Computed properties of Mn2InC2 (Cmmm)

Mn2InC2 was derived from Fe2AlB2 (Cmmm) by replacing Al by In, then replacing Fe by Mn, then replacing B by C.

Method
The DFT code relaxed the cell in PBEsol, with the DFT code's soft PAW datasets, plane waves to 420 eV, Gaussian smearing of 0.1 eV. A copy was also relaxed with the hybrid HSE06 and the machine-learned potential PET-OMat-S.

Computing times, on virtual CPUs of a shared AMD EPYC server
Method | k-points | One run
PBEsol | 12×12×12 | 86 s on 1 CPU
r2SCAN | 12×12×12 | 70 s on 1 CPU
HSE06 | 10×10×10 | 3.2 min on 12 CPUs
PET-OMat-S | n/a | under 1 s on 1 CPU
PBEsol+DMFT (w2dynamics) | 14×12×14 | not given
One run is the wall time to compute the 5-atom cell from scratch, at fixed geometry with those k-points, plus any analysis of its bands, orbitals and charges, which differs between methods. DMFT's k-points and times are for primitive cells, which can have fewer atoms, and one run covers its bands and all the iterations of its loop.

The cell's proportions changed by 26% as it relaxed. A machine-learned potential finds that this structure, once disturbed, distorts and gains at least 132 meV per atom. The formation energy's elemental references include diamond-cubic C and antiferromagnetic fcc Mn. HSE06 tends to make a metal's bands too wide and its moments too large, so a GGA is often nearer to measurement. The density of states is a broadened average over interpolated bands, and can be 20% or more from the value at the Fermi level itself. Bulk Mn2InC2 was computed with parallel spins. At its relaxed geometry under PBEsol, the lower of two antiparallel starts ends about 25 meV per magnetic atom lower, so the moment, gap and stability given are not the ground state's.

Structure
data_Mn2InC2
_symmetry_space_group_name_H-M 'Cmmm'
_symmetry_Int_Tables_number 65
_cell_length_a 2.615
_cell_length_b 14.303
_cell_length_c 2.978
_cell_angle_alpha 90
_cell_angle_beta 90
_cell_angle_gamma 90
loop_
_atom_site_label
_atom_site_fract_x
_atom_site_fract_y
_atom_site_fract_z
C1 0 0.2775 0.5
In1 0 0.5 0.5
Mn1 0 0.1559 0

Properties
Formation energy (eV/atom): PBEsol gives 0.593, PET-OMat-S gives 0.580
Spin moment per atom (μB): PBEsol gives 1.14, HSE06 gives 1.63
Volume per atom (Å³): PBEsol gives 11.14, PET-OMat-S gives 11.42
Density of states at E_F (states/eV per atom): PBEsol gives 0.55, HSE06 gives 0.28

It has no band gap in PBEsol, and the states at the Fermi level are mainly Mn d. It has none in HSE06 either. Dynamical mean-field theory (PBEsol+DMFT in w2dynamics; U = 6 eV and J = 0.76 eV on Mn d) describes the paramagnet at 600 K. Such results depend on U and J. The paramagnet is a bad metal, in which d electrons of Mn scatter too strongly to form quasiparticles, so it has no mass enhancement. It has unscreened d moments of up to 2.6 μB.

Stability
At 0 K, PBEsol finds it unstable in this magnetic order, though HSE06 finds no imaginary vibration at the zone centre. In PBEsol it is unstable against its elements.